Relaxed structures: ZnO

In ZnO, every Zn atom was replaced by Mg, Cu or Cd. Each began in the structure of ZnO, and the atoms and the lattice relaxed within its symmetry.

MgO (P63mc), relaxed in PBE:
{"group": "P6_3mc", "cell": {"a": 3.273, "c": 15.849}, "sites": [["Mg", "2a", 0, 0, 0.5], ["Mg", "2b", "1/3", "2/3", 0.1654], ["Mg", "2b", "1/3", "2/3", 0.8329], ["O", "2a", 0, 0, 0.1254], ["O", "2b", "1/3", "2/3", 0.2919], ["O", "2b", "1/3", "2/3", 0.9594]]}

CuO (P63mc), spin-polarized, relaxed in PBE:
{"group": "P6_3mc", "cell": {"a": 3.184, "c": 15.839}, "sites": [["Cu", "2a", 0, 0, 0.0004], ["Cu", "2b", "1/3", "2/3", 0.1681], ["Cu", "2b", "1/3", "2/3", 0.834], ["O", "2a", 0, 0, 0.1238], ["O", "2b", "1/3", "2/3", 0.2914], ["O", "2b", "1/3", "2/3", 0.9574]]}

CdO (P63mc), relaxed in PBE:
{"group": "P6_3mc", "cell": {"a": 3.641, "c": 17.688}, "sites": [["Cd", "2a", 0, 0, 0.4997], ["Cd", "2b", "1/3", "2/3", 0.166], ["Cd", "2b", "1/3", "2/3", 0.833], ["O", "2a", 0, 0, 0.1253], ["O", "2b", "1/3", "2/3", 0.292], ["O", "2b", "1/3", "2/3", 0.9591]]}

MgO (P63mc), held on the lattice of ZnO, relaxed in PBE:
{"group": "P6_3mc", "cell": {"a": 3.27, "c": 15.963}, "sites": [["Mg", "2a", 0, 0, 0.0002], ["Mg", "2b", "1/3", "2/3", 0.1657], ["Mg", "2b", "1/3", "2/3", 0.8332], ["O", "2a", 0, 0, 0.1251], ["O", "2b", "1/3", "2/3", 0.2917], ["O", "2b", "1/3", "2/3", 0.9591]]}
